Relaxed structures: MoIr

In MoIr, every Ir atom was replaced by Ag or Pt. Each began in the structure of MoIr, and the atoms and the lattice relaxed within its symmetry.

MoIr (Pmma), relaxed in PBEsol (VASP):
{"group": "Pmma", "cell": {"a": 4.412, "b": 2.747, "c": 4.799}, "sites": [["Ir", "2f", 0.25, 0.5, 0.3253], ["Mo", "2e", 0.25, 0, 0.8294]]}

MoAg (Pmma), held on the lattice of MoIr, relaxed in PBEsol (VASP):
{"group": "Pmma", "cell": {"a": 4.411, "b": 2.747, "c": 4.799}, "sites": [["Ag", "2f", 0.25, 0.5, 0.352], ["Mo", "2e", 0.25, 0, 0.8553]]}
